Relaxed structures: Cd3MnS2Se2

In Cd3MnS2Se2, a fraction x of the Mn atoms was replaced by Mg. Every composition used one cell of 16 atoms with 2 of these sites, and the atoms and the lattice relaxed.

Cd3MnS2Se2 (C2/m), spin-polarized, relaxed in PBEsol (VASP):
{"group": "C2/m", "cell": {"a": 6.657, "b": 3.834, "c": 12.869, "beta": 99.95}, "sites": [["Cd", "2a", 0, 0, 0], ["Cd", "4i", 0.2479, 0.5, 0.2441], ["Mn", "2d", 0, 0.5, 0.5], ["S", "4i", 0.1249, 0.5, 0.8764], ["Se", "4i", 0.126, 0, 0.384]]}

Cd3MnS2Se2 (C2/m), spin-polarized, relaxed in vdW-DF2 (VASP):
{"group": "C2/m", "cell": {"a": 7.02, "b": 4.016, "c": 13.531, "beta": 100.28}, "sites": [["Cd", "2a", 0, 0, 0], ["Cd", "4i", 0.2498, 0, 0.7566], ["Mn", "2d", 0, 0.5, 0.5], ["S", "4i", 0.1167, 0.5, 0.8763], ["Se", "4i", 0.1164, 0, 0.385]]}

Cd3MnS2Se2 (C2/m), spin-polarized, relaxed in r2SCAN (VASP):
{"group": "C2/m", "cell": {"a": 6.753, "b": 3.898, "c": 12.959, "beta": 100.02}, "sites": [["Cd", "2a", 0, 0, 0], ["Cd", "4i", 0.2484, 0.5, 0.2452], ["Mn", "2d", 0, 0.5, 0.5], ["S", "4i", 0.1258, 0.5, 0.8772], ["Se", "4i", 0.1263, 0, 0.3798]]}

Cd6MgMnS4Se4 (P2/m), spin-polarized, relaxed in vdW-DF2 (VASP):
{"group": "P2/m", "cell": {"a": 7.025, "b": 4.028, "c": 13.516, "beta": 100.32}, "sites": [["Cd", "1a", 0, 0, 0], ["Cd", "1e", 0.5, 0.5, 0], ["Cd", "2m", 0.249, 0, 0.756], ["Cd", "2n", 0.2495, 0.5, 0.2445], ["Mg", "1f", 0, 0.5, 0.5], ["Mn", "1g", 0.5, 0, 0.5], ["S", "2m", 0.3897, 0, 0.1283], ["S", "2n", 0.1195, 0.5, 0.8812], ["Se", "2m", 0.1143, 0, 0.3775], ["Se", "2n", 0.3806, 0.5, 0.6105]]}

Cd6MgMnS4Se4 (P2/m), spin-polarized, relaxed in r2SCAN (VASP):
{"group": "P2/m", "cell": {"a": 6.76, "b": 3.903, "c": 12.953, "beta": 100.03}, "sites": [["Cd", "1a", 0, 0, 0], ["Cd", "1e", 0.5, 0.5, 0], ["Cd", "2m", 0.2514, 0, 0.7544], ["Cd", "2n", 0.248, 0.5, 0.2448], ["Mg", "1f", 0, 0.5, 0.5], ["Mn", "1g", 0.5, 0, 0.5], ["S", "2m", 0.3743, 0, 0.1227], ["S", "2n", 0.1259, 0.5, 0.8773], ["Se", "2m", 0.1273, 0, 0.3789], ["Se", "2n", 0.3753, 0.5, 0.6206]]}

Cd3MgS2Se2 (C2/m), relaxed in PBEsol (VASP):
{"group": "C2/m", "cell": {"a": 6.716, "b": 3.878, "c": 12.831, "beta": 100.05}, "sites": [["Cd", "2a", 0, 0, 0], ["Cd", "4i", 0.248, 0.5, 0.2442], ["Mg", "2d", 0, 0.5, 0.5], ["S", "4i", 0.126, 0.5, 0.8779], ["Se", "4i", 0.1256, 0, 0.3769]]}
